Relaxed structures: Bi3As5

One point defect at a time was put into Bi3As5: Bi-on-As antisite (next to 3 Bi); H interstitial. The perfect cell has 32 atoms. Its lattice was held, and the atoms relaxed.

Bi3As5 (R3m), relaxed in PBE (GPAW):
{"group": "R3m", "cell": {"a": 8.286, "c": 11.208}, "sites": [["As", "3a", 0, 0, 0.2652], ["As", "3a", 0, 0, 0.7183], ["As", "9b", 0.0247, 0.5123, 0.2726], ["Bi", "9b", 0.1674, 0.3347, 0.0662]]}

A neutral Bi-on-As antisite (next to 3 Bi) in Bi3As5 (R3m), 32-atom cell, relaxed in PBE (GPAW):
{"group": "R3m", "cell": {"a": 16.572, "c": 11.208}, "sites": [["As", "3a", 0, 0, 0.2165], ["As", "9b", 0.0004, 0.5002, 0.2186], ["As", "9b", 0.0018, 0.5009, 0.7641], ["As", "9b", 0.0896, 0.1792, 0.4384], ["As", "9b", 0.1544, 0.0772, 0.1044], ["As", "18c", 0.0884, 0.4094, 0.4398], ["Bi", "3a", 0, 0, 0.7606], ["Bi", "9b", 0.0881, 0.1762, 0.9068], ["Bi", "9b", 0.1694, 0.0847, 0.5629], ["Bi", "18c", 0.001, 0.25, 0.233]]}

A neutral H interstitial in Bi3As5 (R3m), 32-atom cell, relaxed in PBE (GPAW):
33
Lattice="8.2862 -4.784 -3.736 -8.2862 -4.784 -3.736 0 9.5681 -3.736" pbc="T T T"
Bi 0.02 -7.257 -8.251
Bi 2.041 -3.641 -8.263
Bi -4.175 -0.033 -8.279
Bi 4.13 -0.037 -8.274
Bi -6.199 3.518 -8.252
Bi -2.094 3.548 -8.268
Bi 2.064 3.528 -8.277
Bi 6.201 3.524 -8.25
As 0.058 0.055 -8.075
H -1.884 -2.268 -7.058
As -0.023 -4.85 -6.761
As 1.918 -1.13 -6.821
As 0.012 2.246 -6.807
As -1.895 -0.72 -6.68
As -4.136 2.339 -6.734
As 4.131 2.345 -6.735
Bi 6.149 0.864 -4.691
Bi 0 -2.434 -4.509
Bi 2.041 1.139 -4.53
As 4.095 -2.539 -4.39
As -4.139 -2.45 -4.361
Bi -2.084 1.174 -4.402
As 0.033 4.794 -4.325
As 4.116 -0.329 -3.173
As -6.04 -3.556 -3.086
As 2.185 -3.575 -3.081
As 6.036 -3.566 -3.108
As -2.231 -3.549 -3.098
As -4.162 -0.246 -3.098
As 1.912 3.643 -3.073
As -1.896 3.716 -3.054
As 0.018 6.998 -3.067
As 0.012 -0.056 -2.967
